Relaxed structures: GaAs

In GaAs, one As atom in 18 was replaced by C or P. All runs used one cell of 36 atoms, in which the atoms and the lattice relaxed.

GaAs (P3m1), relaxed in r2SCAN (VASP):
{"group": "P3m1", "cell": {"a": 3.995, "c": 6.59}, "sites": [["As", "1b", "1/3", "2/3", 0.874], ["As", "1c", "2/3", "1/3", 0.3739], ["Ga", "1b", "1/3", "2/3", 0.5002], ["Ga", "1c", "2/3", "1/3", 0.9999]]}

GaAs (started in P3m1), relaxed in LDA (VASP):
{"group": "P6_3mc", "cell": {"a": 3.955, "c": 6.523}, "sites": [["As", "2b", "1/3", "2/3", 0.8739], ["Ga", "2b", "1/3", "2/3", 0.5001]]}

C substituting for As in GaAs (P3m1), 1 in 18, relaxed in r2SCAN (VASP):
{"group": "R3m", "cell": {"a": 11.834, "c": 19.602}, "sites": [["As", "3a", 0, 0, 0.3472], ["As", "3a", 0, 0, 0.6799], ["As", "9b", 0.2163, 0.1081, 0.8501], ["As", "9b", 0.2185, 0.1092, 0.1755], ["As", "9b", 0.2221, 0.4442, 0.1796], ["As", "18c", 0.0056, 0.3372, 0.6804], ["C", "3a", 0, 0, 0.0134], ["Ga", "3a", 0, 0, 0.2236], ["Ga", "3a", 0, 0, 0.5557], ["Ga", "3a", 0, 0, 0.9094], ["Ga", "9b", 0.1874, 0.0937, 0.0486], ["Ga", "9b", 0.2212, 0.1106, 0.7246], ["Ga", "9b", 0.2216, 0.4432, 0.055], ["Ga", "18c", 0.0023, 0.3346, 0.8888]]}

C substituting for As in GaAs (P3m1), 1 in 18, relaxed in LDA (VASP):
{"group": "R3m", "cell": {"a": 11.707, "c": 19.403}, "sites": [["As", "3a", 0, 0, 0.0132], ["As", "3a", 0, 0, 0.6806], ["As", "9b", 0.2157, 0.1078, 0.1837], ["As", "9b", 0.2185, 0.1093, 0.5084], ["As", "9b", 0.2221, 0.4441, 0.5128], ["As", "18c", 0.0061, 0.3372, 0.0138], ["C", "3a", 0, 0, 0.3467], ["Ga", "3a", 0, 0, 0.2431], ["Ga", "3a", 0, 0, 0.5569], ["Ga", "3a", 0, 0, 0.8891], ["Ga", "9b", 0.1868, 0.0934, 0.3817], ["Ga", "9b", 0.2213, 0.1106, 0.0582], ["Ga", "9b", 0.2215, 0.443, 0.3882], ["Ga", "18c", 0.0025, 0.3347, 0.2221]]}

P substituting for As in GaAs (P3m1), 1 in 18, relaxed in r2SCAN (VASP):
{"group": "R3m", "cell": {"a": 11.947, "c": 19.704}, "sites": [["As", "3a", 0, 0, 0.347], ["As", "3a", 0, 0, 0.6803], ["As", "9b", 0.2213, 0.1107, 0.8478], ["As", "9b", 0.2213, 0.1107, 0.1792], ["As", "9b", 0.2221, 0.1111, 0.5136], ["As", "18c", 0.0001, 0.3327, 0.0135], ["Ga", "3a", 0, 0, 0.2224], ["Ga", "3a", 0, 0, 0.5557], ["Ga", "3a", 0, 0, 0.8924], ["Ga", "9b", 0.217, 0.1085, 0.0541], ["Ga", "9b", 0.2218, 0.1109, 0.7228], ["Ga", "9b", 0.2222, 0.4444, 0.0556], ["Ga", "18c", 0.0006, 0.3338, 0.8886], ["P", "3a", 0, 0, 0.0137]]}

P substituting for As in GaAs (P3m1), 1 in 18, relaxed in LDA (VASP):
{"group": "R3m", "cell": {"a": 11.837, "c": 19.524}, "sites": [["As", "3a", 0, 0, 0.347], ["As", "3a", 0, 0, 0.6802], ["As", "9b", 0.2213, 0.1107, 0.8478], ["As", "9b", 0.2214, 0.1107, 0.1793], ["As", "9b", 0.2221, 0.1111, 0.5135], ["As", "18c", 0.0007, 0.334, 0.6802], ["Ga", "3a", 0, 0, 0.2225], ["Ga", "3a", 0, 0, 0.5556], ["Ga", "3a", 0, 0, 0.8923], ["Ga", "9b", 0.2166, 0.1083, 0.0542], ["Ga", "9b", 0.2217, 0.1108, 0.7229], ["Ga", "9b", 0.2222, 0.4444, 0.0555], ["Ga", "18c", 0, 0.3328, 0.2221], ["P", "3a", 0, 0, 0.0136]]}
